Relaxed structures: Ni2RuCuAl2

Hydrostatic pressure was applied to Ni2RuCuAl2. The atoms and the lattice relaxed at each pressure.

Ni2RuCuAl2 (P-4m2), unstable to distortion according to a learned potential, relaxed in PBE (SIESTA):
{"group": "P-4m2", "cell": {"a": 4.165, "c": 5.276}, "sites": [["Al", "2g", 0, 0.5, 0.268], ["Cu", "1d", 0, 0, 0.5], ["Ni", "2g", 0, 0.5, 0.7617], ["Ru", "1a", 0, 0, 0]]}

Ni2RuCuAl2 (P-4m2), at 5 GPa, relaxed in PBEsol (GPAW):
{"group": "P-4m2", "cell": {"a": 4.063, "c": 5.187}, "sites": [["Al", "2g", 0, 0.5, 0.271], ["Cu", "1d", 0, 0, 0.5], ["Ni", "2g", 0, 0.5, 0.7617], ["Ru", "1a", 0, 0, 0]]}

Ni2RuCuAl2 (P-4m2), at 5 GPa, relaxed in PBE (SIESTA):
{"group": "P-4m2", "cell": {"a": 4.106, "c": 5.244}, "sites": [["Al", "2g", 0, 0.5, 0.2692], ["Cu", "1d", 0, 0, 0.5], ["Ni", "2g", 0, 0.5, 0.7604], ["Ru", "1a", 0, 0, 0]]}

Ni2RuCuAl2 (P-4m2), at 10 GPa, relaxed in PBEsol (GPAW):
{"group": "P-4m2", "cell": {"a": 4.014, "c": 5.162}, "sites": [["Al", "2g", 0, 0.5, 0.2717], ["Cu", "1d", 0, 0, 0.5], ["Ni", "2g", 0, 0.5, 0.7601], ["Ru", "1a", 0, 0, 0]]}

Ni2RuCuAl2 (P-4m2), at 10 GPa, relaxed in PBE (SIESTA):
{"group": "P-4m2", "cell": {"a": 4.052, "c": 5.218}, "sites": [["Al", "2g", 0, 0.5, 0.27], ["Cu", "1d", 0, 0, 0.5], ["Ni", "2g", 0, 0.5, 0.7586], ["Ru", "1a", 0, 0, 0]]}

Ni2RuCuAl2 (P-4m2), at 20 GPa, relaxed in PBEsol (GPAW):
{"group": "P-4m2", "cell": {"a": 3.93, "c": 5.124}, "sites": [["Al", "2g", 0, 0.5, 0.2729], ["Cu", "1d", 0, 0, 0.5], ["Ni", "2g", 0, 0.5, 0.7578], ["Ru", "1a", 0, 0, 0]]}

Ni2RuCuAl2 (P-4m2), at 20 GPa, relaxed in PBE (SIESTA):
{"group": "P-4m2", "cell": {"a": 3.965, "c": 5.176}, "sites": [["Al", "2g", 0, 0.5, 0.2711], ["Cu", "1d", 0, 0, 0.5], ["Ni", "2g", 0, 0.5, 0.7566], ["Ru", "1a", 0, 0, 0]]}
